Relaxed structures: TiNb3C2N2

One point defect at a time was put into TiNb3C2N2: C vacancy; N vacancy. The perfect cell has 32 atoms. Its lattice was held, and the atoms relaxed.

A neutral C vacancy in TiNb3C2N2 (P-6m2), 32-atom cell, relaxed in PBE:
{"group": "P3m1", "cell": {"a": 6.077, "c": 10.73}, "sites": [["C", "1a", 0, 0, 0.1238], ["C", "3d", 0.0012, 0.5006, 0.8705], ["C", "3d", 0.5011, 0.0023, 0.1287], ["N", "1a", 0, 0, 0.3829], ["N", "1a", 0, 0, 0.6259], ["N", "3d", 0.0004, 0.5002, 0.6183], ["N", "3d", 0.5, 0, 0.3816], ["Nb", "1b", "1/3", "2/3", 0.9969], ["Nb", "1c", "2/3", "1/3", 0.2534], ["Nb", "1c", "2/3", "1/3", 0.7517], ["Nb", "3d", 0.1659, 0.3318, 0.2507], ["Nb", "3d", 0.1696, 0.3392, 0.746], ["Nb", "3d", 0.3367, 0.1684, 0.0023], ["Ti", "1b", "1/3", "2/3", 0.4954], ["Ti", "3d", 0.3329, 0.1664, 0.5018]]}

A neutral N vacancy in TiNb3C2N2 (P-6m2), 32-atom cell, relaxed in PBE:
{"group": "P3m1", "cell": {"a": 6.077, "c": 10.73}, "sites": [["C", "1a", 0, 0, 0.1311], ["C", "1a", 0, 0, 0.8656], ["C", "3d", 0.0006, 0.5003, 0.1292], ["C", "3d", 0.0016, 0.5008, 0.8702], ["N", "1a", 0, 0, 0.3955], ["N", "3d", 0.5002, 0.0003, 0.618], ["N", "3d", 0.5003, 0.0006, 0.3812], ["Nb", "1b", "1/3", "2/3", 0.0009], ["Nb", "1c", "2/3", "1/3", 0.2497], ["Nb", "1c", "2/3", "1/3", 0.7463], ["Nb", "3d", 0.1662, 0.3324, 0.2541], ["Nb", "3d", 0.1677, 0.3353, 0.7478], ["Nb", "3d", 0.3314, 0.1657, 0.9989], ["Ti", "1b", "1/3", "2/3", 0.5022], ["Ti", "3d", 0.3435, 0.1717, 0.4974]]}
